Relaxed structures: HfB2

Shear strain was applied to HfB2 between [1-100] and [11-20]. The strain is the decrease of the right angle between them, in hundredths of a radian. Only the atoms relaxed in the strained cells.

HfB2 (P6/mmm), +1.5% shear strain between [1-100] and [11-20], relaxed in PBEsol (our DFT code):
{"group": "P2/m", "cell": {"a": 3.108, "b": 3.445, "c": 3.128, "beta": 119.35}, "sites": [["B", "2n", 0.3333, 0.5, 0.6665], ["Hf", "1a", 0, 0, 0]]}

HfB2 (P6/mmm), +1.5% shear strain between [1-100] and [11-20], relaxed in r2SCAN (our DFT code):
{"group": "P2/m", "cell": {"a": 3.117, "b": 3.478, "c": 3.137, "beta": 119.35}, "sites": [["B", "2n", 0.3333, 0.5, 0.6664], ["Hf", "1a", 0, 0, 0]]}

HfB2 (P6/mmm), +1.5% shear strain between [1-100] and [11-20], relaxed in LDA (SIESTA):
{"group": "P2/m", "cell": {"a": 3.087, "b": 3.423, "c": 3.107, "beta": 119.35}, "sites": [["B", "2n", 0.3333, 0.5, 0.6666], ["Hf", "1a", 0, 0, 0]]}

HfB2 (P6/mmm), +3% shear strain between [1-100] and [11-20], relaxed in PBEsol (our DFT code):
{"group": "P2/m", "cell": {"a": 3.087, "b": 3.445, "c": 3.128, "beta": 118.71}, "sites": [["B", "2n", 0.3331, 0.5, 0.6663], ["Hf", "1a", 0, 0, 0]]}

HfB2 (P6/mmm), +3% shear strain between [1-100] and [11-20], relaxed in r2SCAN (our DFT code):
{"group": "P2/m", "cell": {"a": 3.096, "b": 3.478, "c": 3.137, "beta": 118.71}, "sites": [["B", "2n", 0.3331, 0.5, 0.666], ["Hf", "1a", 0, 0, 0]]}

HfB2 (P6/mmm), +3% shear strain between [1-100] and [11-20], relaxed in LDA (SIESTA):
{"group": "P2/m", "cell": {"a": 3.067, "b": 3.423, "c": 3.108, "beta": 118.71}, "sites": [["B", "2n", 0.3331, 0.5, 0.6665], ["Hf", "1a", 0, 0, 0]]}

HfB2 (P6/mmm), +4.5% shear strain between [1-100] and [11-20], relaxed in PBEsol (our DFT code):
{"group": "P2/m", "cell": {"a": 3.067, "b": 3.445, "c": 3.129, "beta": 118.05}, "sites": [["B", "2n", 0.3329, 0.5, 0.666], ["Hf", "1a", 0, 0, 0]]}

HfB2 (P6/mmm), +4.5% shear strain between [1-100] and [11-20], relaxed in r2SCAN (our DFT code):
{"group": "P2/m", "cell": {"a": 3.076, "b": 3.478, "c": 3.138, "beta": 118.05}, "sites": [["B", "2n", 0.3328, 0.5, 0.6655], ["Hf", "1a", 0, 0, 0]]}

HfB2 (P6/mmm), +4.5% shear strain between [1-100] and [11-20], relaxed in LDA (SIESTA):
{"group": "P2/m", "cell": {"a": 3.047, "b": 3.423, "c": 3.108, "beta": 118.05}, "sites": [["B", "2n", 0.3329, 0.5, 0.6663], ["Hf", "1a", 0, 0, 0]]}
